Relaxed structures: Pd3AuSn

The outermost plane of Sn on both faces of a (001) film of Pd3AuSn was replaced by Ag, In or Sb. The film has 20 atoms in its cell. They relaxed, at the in-plane lattice that an earlier step gave it.

A (001) film of Pd3AuSn, about 9 Å thick (on the ordered crystal's own axes), relaxed in PBEsol:
20
Lattice="4.7274 0 0 -2.3637 7.381 0 0 0 19.8926" pbc="T T F"
Au -1.468 5.234 6.41
Pd 0.839 0.744 6.541
Sn 3.232 2.164 6.459
Pd 0.897 3.709 6.611
Pd 0.86 6.633 6.572
Pd 3.79 0.783 8.805
Au 1.427 2.155 8.817
Pd -0.954 3.705 8.801
Sn 1.447 5.253 8.791
Pd -0.943 6.624 8.792
Pd 2.055 0.757 11.101
Sn -0.335 2.128 11.102
Pd 2.066 3.676 11.091
Au -0.315 5.226 11.075
Pd 2.05 6.598 11.087
Pd 0.252 0.748 13.321
Pd 0.215 3.672 13.282
Sn 2.607 5.217 13.434
Pd 0.273 6.637 13.352
Au 2.581 2.147 13.483

A (001) film of Pd3AuSn, about 9 Å thick (on the ordered crystal's own axes), relaxed in r2SCAN:
20
Lattice="4.7274 0 0 -2.3637 7.381 0 0 0 19.8926" pbc="T T F"
Au -1.452 5.237 6.325
Sn 3.249 2.169 6.411
Pd 0.86 0.765 6.483
Pd 0.882 6.64 6.519
Pd 0.916 3.711 6.572
Pd 3.786 0.787 8.788
Au 1.422 2.163 8.812
Pd -0.965 3.715 8.773
Sn 1.442 5.267 8.77
Pd -0.946 6.62 8.765
Pd 2.058 0.761 11.128
Sn -0.33 2.114 11.123
Pd 2.077 3.666 11.119
Au -0.31 5.218 11.081
Pd 2.053 6.594 11.105
Pd 0.196 3.67 13.321
Pd 0.23 0.741 13.373
Pd 0.252 6.616 13.41
Sn 2.591 5.212 13.482
Au 2.564 2.144 13.568

A (001) film of Pd3AuSn, about 9 Å thick (on the ordered crystal's own axes), with Ag for the outermost Sn, relaxed in PBEsol:
20
Lattice="4.7274 0 0 -2.3637 7.381 0 0 0 20.0718" pbc="T T F"
Au -1.408 5.199 6.545
Ag 3.308 2.226 6.586
Pd 0.909 0.668 6.666
Pd 0.945 3.776 6.732
Pd 0.928 6.634 6.69
Au 1.498 2.15 8.832
Pd 3.843 0.774 8.91
Pd -0.879 3.708 8.944
Sn 1.489 5.239 8.902
Pd -0.889 6.623 8.909
Pd 1.991 3.673 11.128
Pd 2.001 0.758 11.162
Sn -0.377 2.142 11.169
Au -0.386 5.231 11.24
Pd 1.997 6.607 11.162
Pd 0.167 3.605 13.34
Pd 0.184 0.747 13.382
Pd 0.203 6.713 13.406
Au 2.52 2.183 13.527
Ag 2.531 5.155 13.486

A (001) film of Pd3AuSn, about 9 Å thick (on the ordered crystal's own axes), with Ag for the outermost Sn, relaxed in r2SCAN:
20
Lattice="4.7274 0 0 -2.3637 7.381 0 0 0 20.0718" pbc="T T F"
Ag 3.344 2.228 6.521
Au -1.374 5.202 6.466
Pd 0.949 0.683 6.61
Pd 0.968 6.637 6.64
Pd 0.981 3.779 6.685
Au 1.51 2.153 8.811
Pd 3.857 0.779 8.9
Pd -0.867 3.716 8.933
Sn 1.503 5.246 8.876
Pd -0.875 6.616 8.886
Pd 1.979 3.665 11.139
Pd 1.987 0.765 11.186
Sn -0.391 2.135 11.196
Pd 1.982 6.602 11.172
Au -0.398 5.228 11.261
Pd 0.144 0.744 13.432
Pd 0.132 3.602 13.386
Pd 0.163 6.698 13.462
Au 2.486 2.179 13.606
Ag 2.495 5.153 13.551

A (001) film of Pd3AuSn, about 9 Å thick (on the ordered crystal's own axes), with In for the outermost Sn, relaxed in PBEsol:
20
Lattice="4.7274 0 0 -2.3637 7.381 0 0 0 20.0718" pbc="T T F"
In 3.271 2.179 6.518
Au -1.436 5.213 6.524
Pd 0.876 0.707 6.638
Pd 0.923 3.729 6.709
Pd 0.896 6.629 6.655
Pd 3.821 0.775 8.89
Au 1.467 2.146 8.865
Pd -0.909 3.707 8.931
Sn 1.47 5.254 8.894
Pd -0.913 6.618 8.9
Pd 2.021 3.674 11.14
Pd 2.025 0.763 11.172
Sn -0.358 2.127 11.178
Au -0.355 5.235 11.207
Pd 2.018 6.606 11.181
Pd 0.216 0.752 13.417
Pd 0.189 3.652 13.363
Pd 0.236 6.674 13.434
Au 2.548 2.168 13.548
In 2.568 5.202 13.554

A (001) film of Pd3AuSn, about 9 Å thick (on the ordered crystal's own axes), with In for the outermost Sn, relaxed in r2SCAN:
20
Lattice="4.7274 0 0 -2.3637 7.381 0 0 0 20.0718" pbc="T T F"
Au -1.422 5.205 6.444
In 3.286 2.176 6.462
Pd 0.895 0.722 6.578
Pd 0.916 6.629 6.601
Pd 0.938 3.722 6.664
Au 1.47 2.146 8.848
Pd 3.825 0.775 8.875
Pd -0.906 3.712 8.919
Sn 1.473 5.261 8.87
Pd -0.91 6.608 8.875
Pd 2.022 0.773 11.197
Sn -0.361 2.12 11.201
Pd 2.018 3.669 11.153
Au -0.358 5.235 11.223
Pd 2.014 6.606 11.197
Pd 0.174 3.659 13.408
Pd 0.196 0.752 13.471
Pd 0.217 6.659 13.494
Au 2.534 2.176 13.628
In 2.553 5.205 13.609

A (001) film of Pd3AuSn, about 9 Å thick (on the ordered crystal's own axes), with Sb for the outermost Sn, relaxed in PBEsol:
20
Lattice="4.7274 0 0 -2.3637 7.381 0 0 0 20.0718" pbc="T T F"
Sb 3.334 2.138 6.546
Au -1.375 5.287 6.464
Pd 0.947 0.802 6.627
Pd 1.002 3.721 6.721
Pd 0.96 6.648 6.674
Pd -0.994 3.704 8.792
Pd 3.785 0.809 8.897
Sn 1.452 5.268 8.884
Pd -0.941 6.65 8.86
Au 1.412 2.191 8.98
Au -0.3 5.19 11.092
Pd 2.053 0.731 11.212
Sn -0.34 2.113 11.188
Pd 2.055 6.572 11.175
Pd 2.106 3.677 11.28
Pd 0.152 0.733 13.397
Pd 0.11 3.66 13.351
Pd 0.165 6.579 13.445
Sb 2.505 5.243 13.526
Au 2.487 2.094 13.607

A (001) film of Pd3AuSn, about 9 Å thick (on the ordered crystal's own axes), with Sb for the outermost Sn, relaxed in r2SCAN:
20
Lattice="4.7274 0 0 -2.3637 7.381 0 0 0 20.0718" pbc="T T F"
Au -1.266 5.326 6.358
Sb 3.445 2.154 6.467
Pd 1.064 0.849 6.568
Pd 1.075 6.677 6.616
Pd 1.116 3.745 6.691
Pd -1.007 3.731 8.701
Pd -0.937 6.662 8.82
Pd 3.779 0.835 8.88
Sn 1.451 5.304 8.866
Au 1.409 2.225 9.005
Au -0.297 5.156 11.066
Sn -0.339 2.077 11.206
Pd 2.06 6.546 11.192
Pd 2.049 0.719 11.251
Pd 2.119 3.651 11.371
Pd -0.004 3.636 13.381
Pd 0.037 0.704 13.456
Pd 0.048 6.532 13.503
Sb 2.395 5.227 13.605
Au 2.378 2.055 13.714
